MgLaPd4In2 (R-3m)

The starting structure is a calculated one from the Alexandria database (agm004808056).

Method
Structure relaxed by r2SCAN in our DFT code. Also run on that structure: the hybrid HSE06 (our DFT code). Relaxed separately: PBEsol (our DFT code) and the machine-learned potential PET-OMAD-S.

Computing times, on virtual CPUs of a shared AMD EPYC server
Method | k-points | One run
r2SCAN (our DFT code) | 9×9×9 | 93 s on 1 CPU
r2SCAN (VASP) | 9×9×9 | not given
PBEsol (our DFT code) | 9×9×9 | 82 s on 1 CPU
HSE06 (our DFT code) | 9×9×9 | 60 s on 16 CPUs
HSEsol (our DFT code) | 9×9×9 | 56 s on 16 CPUs
PET-OMAD-S | n/a | under 1 s on 1 CPU
One run is the wall time to compute the 8-atom cell from scratch, at fixed geometry with those k-points, plus any analysis of its bands, orbitals and charges, which differs between methods.

HSE06 tends to make a metal's bands too wide and its moments too large, so a GGA is often nearer to measurement. The density of states is a broadened average over interpolated bands, and can be 20% or more from the value at the Fermi level itself.

Structure
The crystal is trigonal (R-3m). Its primitive cell in extended XYZ format, in Å:
8
Lattice="2.2761 3.9424 0 4.5523 0 0 2.2761 -1.3141 -8.7158" pbc="T T T"
Mg 2.276 1.314 -4.358
Pd 4.552 2.628 -5.288
Pd 4.552 0 -3.427
Pd 6.828 1.314 -6.977
Pd 2.276 1.314 -1.739
In 4.552 2.628 -2.468
In 4.552 0 -6.248
La 0 0 0

Properties
Property | Method and value
Formation energy (eV/atom) | r2SCAN gives −0.737, PBEsol gives −0.678, PET-OMAD-S gives −0.685
Volume per atom (Å³) | r2SCAN gives 19.55, PBEsol gives 18.99, PET-OMAD-S gives 19.07
Bulk modulus (GPa) | PBEsol gives 98, PET-OMAD-S gives 92
Density of states at E_F (states/eV per atom) | r2SCAN gives 0.44, HSE06 gives 0.37, PBEsol gives 0.47
Highest phonon at Γ (cm⁻¹) | PBEsol gives 307, PET-OMAD-S gives 306

It has no band gap in r2SCAN. It has none in HSE06 or HSEsol either.

Stability
At 0 K, PBEsol finds no imaginary vibration at the zone centre.